Relaxed structures: Ni2GeSi

A uniaxial stress strained Ni2GeSi along [100]. Positive strain is tensile. Indices refer to the conventional cell of the ordered crystal (Pmc21). The atoms and the rest of the lattice relaxed, so that the only stress is the imposed one.

Ni2GeSi (Pmc21), -3% uniaxial strain along [100], relaxed in PBEsol (VASP):
{"group": "Pmc2_1", "cell": {"a": 3.286, "b": 5.724, "c": 5.283}, "sites": [["Ge", "2b", 0.5, 0.1698, 0.817], ["Ni", "2a", 0, 0.0652, 0.5044], ["Ni", "2b", 0.5, 0.4409, 0.4913], ["Si", "2a", 0, 0.3325, 0.1874]]}

Ni2GeSi (Pmc21), -1.5% uniaxial strain along [100], relaxed in PBEsol (VASP):
{"group": "Pmc2_1", "cell": {"a": 3.336, "b": 5.683, "c": 5.251}, "sites": [["Ge", "2b", 0.5, 0.1669, 0.8173], ["Ni", "2a", 0, 0.0653, 0.505], ["Ni", "2b", 0.5, 0.4408, 0.4907], ["Si", "2a", 0, 0.3354, 0.187]]}

Ni2GeSi (Pmc21), +1.5% uniaxial strain along [100], relaxed in PBEsol (VASP):
{"group": "Pmc2_1", "cell": {"a": 3.438, "b": 5.595, "c": 5.195}, "sites": [["Ge", "2b", 0.5, 0.1605, 0.8182], ["Ni", "2a", 0, 0.066, 0.5062], ["Ni", "2b", 0.5, 0.4404, 0.4895], ["Si", "2a", 0, 0.3416, 0.186]]}

Ni2GeSi (Pmc21), +3% uniaxial strain along [100], relaxed in PBEsol (VASP):
{"group": "Pmc2_1", "cell": {"a": 3.489, "b": 5.557, "c": 5.167}, "sites": [["Ge", "2b", 0.5, 0.1574, 0.8186], ["Ni", "2a", 0, 0.0662, 0.5068], ["Ni", "2b", 0.5, 0.4404, 0.4889], ["Si", "2a", 0, 0.3449, 0.1857]]}

Ni2GeSi (Pmc21), +3% uniaxial strain along [100], relaxed in r2SCAN (VASP):
{"group": "Pmc2_1", "cell": {"a": 3.476, "b": 5.626, "c": 5.178}, "sites": [["Ge", "2b", 0.5, 0.1612, 0.8173], ["Ni", "2a", 0, 0.0635, 0.5048], ["Ni", "2b", 0.5, 0.4429, 0.4911], ["Si", "2a", 0, 0.3408, 0.1868]]}

Ni2GeSi (Pmc21), +3% uniaxial strain along [100], other dimensions held, relaxed in PBEsol (VASP):
{"group": "Pmc2_1", "cell": {"a": 3.489, "b": 5.64, "c": 5.224}, "sites": [["Ge", "2b", 0.5, 0.1598, 0.8167], ["Ni", "2a", 0, 0.0646, 0.5052], ["Ni", "2b", 0.5, 0.442, 0.4905], ["Si", "2a", 0, 0.3424, 0.1877]]}
